Computed properties of BaCaZn (C2/m)

The starting structure is a calculated one from the Alexandria database (agm003607207).

Structure relaxed by r2SCAN in our DFT code. Also run on that structure: the hybrid HSE06 (our DFT code). Relaxed separately: PBEsol (our DFT code) and the machine-learned potential PET-MAD-S 1.6.

Computing times, on virtual CPUs of a shared AMD EPYC server
Method | k-points | One run
r2SCAN (our DFT code) | 9×9×6 | 1.9 min on 1 CPU
r2SCAN (VASP) | 9×9×6 | not given
PBEsol (our DFT code) | 9×9×6 | 83 s on 1 CPU
r2SCAN+SOC (our DFT code) | 9×9×6 | 89 s on 8 CPUs
SCAN+rVV10 (VASP) | 9×9×6 | not given
HSE06 (our DFT code) | 9×9×6 | 53 s on 12 CPUs
PET-MAD-S 1.6 | n/a | under 1 s on 1 CPU
One run is the wall time to compute the 6-atom cell from scratch, at fixed geometry with those k-points, plus any analysis of its bands, orbitals and charges, which differs between methods.

HSE06 tends to make a metal's bands too wide and its moments too large, so a GGA is often nearer to measurement. The density of states is a broadened average over interpolated bands, and can be 20% or more from the value at the Fermi level itself.

The crystal is monoclinic (C2/m). Its primitive cell in extended XYZ format, in Å:
6
Lattice="8.276 -2.2717 -0.2955 8.276 2.2717 -0.2955 -1.4545 0 6.2558" pbc="T T T"
Ca 6.573 0 0.949
Ca 8.524 0 4.716
Zn 2.491 0 5.555
Zn 12.606 0 0.11
Ba 1.874 0 2.063
Ba 13.224 0 3.602

Property | Method and value
Formation energy (eV/atom) | r2SCAN gives −0.111, PBEsol gives −0.094, PET-MAD-S 1.6 gives −0.116
Volume per atom (Å³) | r2SCAN gives 38.88, PBEsol gives 36.55, PET-MAD-S 1.6 gives 38.35
Bulk modulus (GPa) | PBEsol gives 18, PET-MAD-S 1.6 gives 19
Density of states at E_F (states/eV per atom) | r2SCAN gives 1.13, HSE06 gives 0.93, PBEsol gives 1.22
Shear modulus (GPa) | PBEsol gives 7, PET-MAD-S 1.6 gives 12
Debye temperature from elasticity (K) | PBEsol gives 135, PET-MAD-S 1.6 gives 178
Highest phonon at Γ (cm⁻¹) | PBEsol gives 171, PET-MAD-S 1.6 gives 193

It has no band gap in r2SCAN. It has none in HSE06 either.

At 0 K, PBEsol finds no imaginary vibration at the zone centre.